Relaxed structures: CuAlTe2

In CuAlTe2, every Te atom was replaced by S or Se. Each began in the structure of CuAlTe2, and the atoms and the lattice relaxed within its symmetry.

CuAlTe2 (Pmn21), relaxed in SG4 (VASP):
{"group": "Pmn2_1", "cell": {"a": 4.266, "b": 8.448, "c": 5.963}, "sites": [["Al", "2a", 0, 0.8619, 0.9792], ["Cu", "2a", 0, 0.3779, 0.0199], ["Te", "2a", 0, 0.1353, 0.7562], ["Te", "2a", 0, 0.6101, 0.7447]]}

CuAlTe2 (Pmn21), relaxed in B1WC (VASP):
{"group": "Pmn2_1", "cell": {"a": 4.256, "b": 8.441, "c": 5.984}, "sites": [["Al", "2a", 0, 0.8623, 0.9801], ["Cu", "2a", 0, 0.379, 0.0188], ["Te", "2a", 0, 0.1335, 0.7547], ["Te", "2a", 0, 0.6131, 0.7465]]}

CuAlTe2 (Pmn21), relaxed in WC (SIESTA):
{"group": "Pmn2_1", "cell": {"a": 4.313, "b": 8.527, "c": 6.006}, "sites": [["Al", "2a", 0, 0.861, 0.9801], ["Cu", "2a", 0, 0.3766, 0.0197], ["Te", "2a", 0, 0.1332, 0.7552], ["Te", "2a", 0, 0.6105, 0.745]]}

CuAlS2 (Pmn21), relaxed in PBEsol (VASP):
{"group": "Pmn2_1", "cell": {"a": 3.755, "b": 7.394, "c": 5.242}, "sites": [["Al", "2a", 0, 0.8595, 0.9806], ["Cu", "2a", 0, 0.3707, 0.0207], ["S", "2a", 0, 0.1242, 0.7452], ["S", "2a", 0, 0.6148, 0.7536]]}

CuAlS2 (Pmn21), relaxed in SG4 (VASP):
{"group": "Pmn2_1", "cell": {"a": 3.747, "b": 7.379, "c": 5.225}, "sites": [["Al", "2a", 0, 0.8593, 0.9789], ["Cu", "2a", 0, 0.3673, 0.0222], ["S", "2a", 0, 0.1236, 0.7437], ["S", "2a", 0, 0.6132, 0.7552]]}

CuAlS2 (Pmn21), relaxed in r2SCAN (GPAW):
{"group": "Pmn2_1", "cell": {"a": 3.777, "b": 7.458, "c": 5.291}, "sites": [["Al", "2a", 0, 0.8613, 0.9816], ["Cu", "2a", 0, 0.3744, 0.0204], ["S", "2a", 0, 0.1215, 0.7416], ["S", "2a", 0, 0.6201, 0.7564]]}

CuAlS2 (Pmn21), relaxed in B1WC (VASP):
{"group": "Pmn2_1", "cell": {"a": 3.744, "b": 7.393, "c": 5.252}, "sites": [["Al", "2a", 0, 0.86, 0.9818], ["Cu", "2a", 0, 0.3722, 0.0193], ["S", "2a", 0, 0.1218, 0.7433], ["S", "2a", 0, 0.6181, 0.7556]]}

CuAlS2 (Pmn21), relaxed in WC (SIESTA):
{"group": "Pmn2_1", "cell": {"a": 3.77, "b": 7.435, "c": 5.263}, "sites": [["Al", "2a", 0, 0.8595, 0.9821], ["Cu", "2a", 0, 0.3713, 0.0189], ["S", "2a", 0, 0.1237, 0.7461], ["S", "2a", 0, 0.6153, 0.7528]]}

CuAlSe2 (Pmn21), relaxed in PBEsol (VASP):
{"group": "Pmn2_1", "cell": {"a": 3.967, "b": 7.826, "c": 5.544}, "sites": [["Al", "2a", 0, 0.8611, 0.978], ["Cu", "2a", 0, 0.3738, 0.0226], ["Se", "2a", 0, 0.1289, 0.7478], ["Se", "2a", 0, 0.6131, 0.7515]]}

CuAlSe2 (Pmn21), relaxed in SG4 (VASP):
{"group": "Pmn2_1", "cell": {"a": 3.96, "b": 7.809, "c": 5.527}, "sites": [["Al", "2a", 0, 0.8609, 0.976], ["Cu", "2a", 0, 0.3704, 0.0248], ["Se", "2a", 0, 0.1283, 0.7461], ["Se", "2a", 0, 0.6112, 0.7531]]}

CuAlSe2 (Pmn21), relaxed in r2SCAN (GPAW):
{"group": "Pmn2_1", "cell": {"a": 3.985, "b": 7.88, "c": 5.587}, "sites": [["Al", "2a", 0, 0.8628, 0.9786], ["Cu", "2a", 0, 0.3764, 0.0226], ["Se", "2a", 0, 0.1261, 0.7441], ["Se", "2a", 0, 0.618, 0.7547]]}

CuAlSe2 (Pmn21), relaxed in WC (SIESTA):
{"group": "Pmn2_1", "cell": {"a": 4.006, "b": 7.891, "c": 5.576}, "sites": [["Al", "2a", 0, 0.8597, 0.979], ["Cu", "2a", 0, 0.3707, 0.0222], ["Se", "2a", 0, 0.1257, 0.7463], ["Se", "2a", 0, 0.6125, 0.7525]]}
